Relaxed structures: TaVN2

Films of TaVN2 with (11-20) faces were cut to different thicknesses. Each has the bulk's composition, and bare surfaces. The in-plane lattice was held at the bulk's, and all atoms relaxed.

The (11-20) surface of TaVN2 (P-6m2), 4.3 Å film, spin-polarized, relaxed in PBEsol (Quantum ESPRESSO):
12
Lattice="5.49 0 0 0 4.9144 0 0 0 15.8374" pbc="T T F"
Ta 2.745 2.544 6.517
N 1.339 3.999 6.609
N 4.151 3.999 6.609
V 0 2.625 6.678
N 1.344 1.623 7.919
N 4.146 1.623 7.919
V 0 4.842 7.919
Ta 2.745 4.894 7.919
V 0 2.625 9.159
N 1.339 3.999 9.228
N 4.151 3.999 9.228
Ta 2.745 2.544 9.32

The (11-20) surface of TaVN2 (P-6m2), 5.7 Å film, spin-polarized, relaxed in PBEsol (Quantum ESPRESSO):
16
Lattice="5.49 0 0 0 4.9144 0 0 0 17.2561" pbc="T T F"
Ta 2.745 2.548 6.519
N 1.323 3.987 6.641
N 4.167 3.987 6.641
V 0 2.617 6.721
N 1.327 1.627 7.875
N 4.163 1.627 7.875
V 0 4.91 7.917
Ta 2.745 4.907 7.874
V 0 2.453 9.339
Ta 2.745 2.449 9.382
N 1.327 4.084 9.381
N 4.163 4.084 9.381
V 0 0.16 10.535
N 1.323 1.53 10.615
N 4.167 1.53 10.615
Ta 2.745 0.091 10.738

The (11-20) surface of TaVN2 (P-6m2), 7.1 Å film, spin-polarized, relaxed in PBEsol (Quantum ESPRESSO):
20
Lattice="5.49 0 0 0 4.9144 0 0 0 18.6747" pbc="T T F"
Ta 2.745 2.54 6.511
N 1.318 3.98 6.635
N 4.172 3.98 6.635
V 0 2.605 6.706
N 1.323 1.628 7.91
N 4.167 1.628 7.91
V 0 4.91 7.933
Ta 2.745 4.911 7.862
V 0 2.463 9.337
Ta 2.745 2.458 9.337
N 1.317 4.121 9.337
N 4.173 4.121 9.337
V 0 4.91 10.741
N 1.323 1.628 10.764
N 4.167 1.628 10.764
Ta 2.745 4.911 10.813
V 0 2.605 11.968
N 1.318 3.98 12.04
N 4.172 3.98 12.04
Ta 2.745 2.54 12.164

The (11-20) surface of TaVN2 (P-6m2), 8.5 Å film, spin-polarized, relaxed in PBEsol (Quantum ESPRESSO):
24
Lattice="5.49 0 0 0 4.9144 0 0 0 20.0934" pbc="T T F"
Ta 2.745 2.539 6.511
N 1.318 3.978 6.633
N 4.172 3.978 6.633
V 0 2.603 6.711
N 1.319 1.624 7.911
N 4.171 1.624 7.911
V 0 4.904 7.929
Ta 2.745 4.91 7.858
Ta 2.745 2.463 9.329
N 1.308 4.111 9.347
N 4.182 4.111 9.347
V 0 2.47 9.359
V 0 0.013 10.734
N 1.308 1.654 10.746
N 4.182 1.654 10.746
Ta 2.745 0.006 10.764
V 0 2.446 12.164
Ta 2.745 2.453 12.236
N 1.319 4.081 12.182
N 4.171 4.081 12.182
V 0 0.146 13.383
N 1.318 1.521 13.461
N 4.172 1.521 13.461
Ta 2.745 0.082 13.583
